Computed properties of ScGe2GaSeS4 (Cm)

This crystal was derived from ScGe2SbTe5 (Cm; itself made from Ge2Sb2Te5 by substitution) by replacing Te by Se, then replacing 80% of the Se by S in an ordered pattern, then replacing Sb by Ga.

How was it computed?
We optimised the atoms and lattice with plane-wave PBEsol in our DFT code, keeping the symmetry. For comparison we relaxed it with the machine-learned potential MACE-MPA-0 and r2SCAN (our DFT code).

Computing times, on virtual CPUs of a shared AMD EPYC server
Method | k-points | One run
PBEsol (our DFT code) | 6×6×4 | 53 s on 1 CPU
mTASK (VASP) | 6×6×4 | not given
r2SCAN (our DFT code) | 6×6×4 | 47 s on 1 CPU
MACE-MPA-0 | n/a | under 1 s on 1 CPU
One run is the wall time to compute the 9-atom cell from scratch, at fixed geometry with those k-points, plus any analysis of its bands, orbitals and charges, which differs between methods.

A machine-learned potential finds that this structure, once disturbed, distorts and gains at least 37 meV per atom. The formation energy's elemental references include the S8 molecule.

Where are the atoms?
data_ScGe2GaSeS4
_symmetry_space_group_name_H-M 'Cm'
_symmetry_Int_Tables_number 8
_cell_length_a 11.69
_cell_length_b 5.293
_cell_length_c 8.248
_cell_angle_alpha 90
_cell_angle_beta 134.5
_cell_angle_gamma 90
loop_
_atom_site_label
_atom_site_fract_x
_atom_site_fract_y
_atom_site_fract_z
Sc1 0.901 0 0.2031
Ge1 0.5182 0 0.0228
Ge2 0.7107 0 0.6208
Ga1 0.0777 0 0.7672
S1 0.6149 0 0.8113
S2 0.8067 0 0.3975
S3 0.9969 0 0.987
S4 0.1845 0 0.6068
Se1 0.3894 0 0.1835

What does the calculation predict?
Method | Formation energy (eV/atom) | Volume per atom (Å³) | Highest TO phonon at Γ (cm⁻¹)
PBEsol | −0.733 | 20.22 | 299
MACE-MPA-0 | −0.677 | 22.36 | 300
r2SCAN | −0.766 | 21.02 | 307

It has no band gap in PBEsol.

What is known of its stability?
At 0 K, PBEsol finds it unstable, with imaginary vibration at the zone centre (down to 97i cm⁻¹).